Relaxed structures: MoS2

Biaxial strain was applied to a sheet of MoS2 in its plane. Positive strain is tensile. Only the atoms relaxed in the strained cells.

A sheet of MoS2, -1.6% biaxial strain in its plane, relaxed in PBEsol (VASP):
3
Lattice="3.0895 0 0 -1.5448 2.6756 0 0 0 16.1661" pbc="T T F"
S 0 1.784 6.506
Mo 1.545 0.892 8.083
S 0 1.784 9.66

A sheet of MoS2, -0.8% biaxial strain in its plane, relaxed in PBEsol (VASP):
3
Lattice="3.1147 0 0 -1.5573 2.6974 0 0 0 16.1661" pbc="T T F"
S 0 1.798 6.515
Mo 1.557 0.899 8.083
S 0 1.798 9.651

A sheet of MoS2, +0.8% biaxial strain in its plane, relaxed in PBEsol (VASP):
3
Lattice="3.1649 0 0 -1.5824 2.7409 0 0 0 16.1661" pbc="T T F"
S 0 1.827 6.533
Mo 1.582 0.914 8.083
S 0 1.827 9.633

A sheet of MoS2, +1.6% biaxial strain in its plane, relaxed in PBEsol (VASP):
3
Lattice="3.19 0 0 -1.595 2.7626 0 0 0 16.1661" pbc="T T F"
S 0 1.842 6.541
Mo 1.595 0.921 8.083
S 0 1.842 9.625
